Relaxed structures: SrCaIr2Si2

One point defect at a time was put into SrCaIr2Si2: Si vacancy (site 1 of 2); Ir-on-Si antisite (site 2 of 2); Ca-on-Sr antisite. The perfect cell has 24 atoms. Its lattice was held, and the atoms relaxed.

A neutral Si vacancy (site 1 of 2) in SrCaIr2Si2 (P4mm), 24-atom cell, relaxed in r2SCAN:
{"group": "I4mm", "cell": {"a": 8.192, "c": 15.772}, "sites": [["Ca", "8c", 0.2398, 0.2398, 0.3148], ["Ir", "8d", 0, 0.2463, 0.6739], ["Ir", "8d", 0, 0.2466, 0.1688], ["Si", "2a", 0, 0, 0.759], ["Si", "4b", 0, 0.5, 0.2462], ["Si", "8c", 0.2488, 0.2488, 0.596], ["Sr", "2a", 0, 0, 0.0037], ["Sr", "2a", 0, 0, 0.5089], ["Sr", "4b", 0, 0.5, 0.0077]]}

A neutral Si vacancy (site 1 of 2) in SrCaIr2Si2 (P4mm), 24-atom cell, relaxed in PBEsol:
{"group": "I4mm", "cell": {"a": 8.165, "c": 15.083}, "sites": [["Ca", "8c", 0.2421, 0.2421, 0.3196], ["Ir", "8d", 0, 0.2446, 0.17], ["Ir", "8d", 0, 0.2465, 0.6733], ["Si", "2a", 0, 0, 0.7626], ["Si", "4b", 0, 0.5, 0.2504], ["Si", "8c", 0.2493, 0.2493, 0.5909], ["Sr", "2a", 0, 0, 0.0001], ["Sr", "2a", 0, 0, 0.5057], ["Sr", "4b", 0, 0.5, 0.0047]]}

A neutral Ir-on-Si antisite (site 2 of 2) in SrCaIr2Si2 (P4mm), 24-atom cell, relaxed in r2SCAN:
{"group": "I4mm", "cell": {"a": 8.192, "c": 15.772}, "sites": [["Ca", "2a", 0, 0, 0.0859], ["Ca", "2a", 0, 0, 0.5691], ["Ca", "4b", 0, 0.5, 0.067], ["Ir", "2a", 0, 0, 0.3024], ["Ir", "8d", 0, 0.2451, 0.4223], ["Ir", "8d", 0, 0.2478, 0.9245], ["Si", "2a", 0, 0, 0.8451], ["Si", "4b", 0, 0.5, 0.3488], ["Si", "8c", 0.2481, 0.2481, 0.5019], ["Sr", "8c", 0.2477, 0.2477, 0.2553]]}

A neutral Ir-on-Si antisite (site 2 of 2) in SrCaIr2Si2 (P4mm), 24-atom cell, relaxed in PBEsol:
{"group": "I4mm", "cell": {"a": 8.165, "c": 15.083}, "sites": [["Ca", "2a", 0, 0, 0.0877], ["Ca", "2a", 0, 0, 0.574], ["Ca", "4b", 0, 0.5, 0.0722], ["Ir", "2a", 0, 0, 0.3009], ["Ir", "8d", 0, 0.2452, 0.4218], ["Ir", "8d", 0, 0.2481, 0.9244], ["Si", "2a", 0, 0, 0.8403], ["Si", "4b", 0, 0.5, 0.3435], ["Si", "8c", 0.2479, 0.2479, 0.5063], ["Sr", "8c", 0.2477, 0.2477, 0.2516]]}

A neutral Ca-on-Sr antisite in SrCaIr2Si2 (P4mm), 24-atom cell, relaxed in r2SCAN:
{"group": "I4mm", "cell": {"a": 8.192, "c": 15.772}, "sites": [["Ca", "2a", 0, 0, 0.0166], ["Ca", "8c", 0.2474, 0.2474, 0.8213], ["Ir", "8d", 0, 0.2491, 0.1716], ["Ir", "8d", 0, 0.2506, 0.6704], ["Si", "2a", 0, 0, 0.2535], ["Si", "2a", 0, 0, 0.7493], ["Si", "4b", 0, 0.5, 0.2516], ["Si", "8c", 0.2491, 0.2491, 0.0916], ["Sr", "2a", 0, 0, 0.5025], ["Sr", "4b", 0, 0.5, 0.003]]}

A neutral Ca-on-Sr antisite in SrCaIr2Si2 (P4mm), 24-atom cell, relaxed in PBEsol:
{"group": "I4mm", "cell": {"a": 8.165, "c": 15.083}, "sites": [["Ca", "2a", 0, 0, 0.0119], ["Ca", "8c", 0.2476, 0.2476, 0.8255], ["Ir", "8d", 0, 0.249, 0.1712], ["Ir", "8d", 0, 0.2501, 0.6706], ["Si", "2a", 0, 0, 0.2578], ["Si", "2a", 0, 0, 0.7552], ["Si", "4b", 0, 0.5, 0.2557], ["Si", "8c", 0.2493, 0.2493, 0.0865], ["Sr", "2a", 0, 0, 0.4991], ["Sr", "4b", 0, 0.5, 0]]}
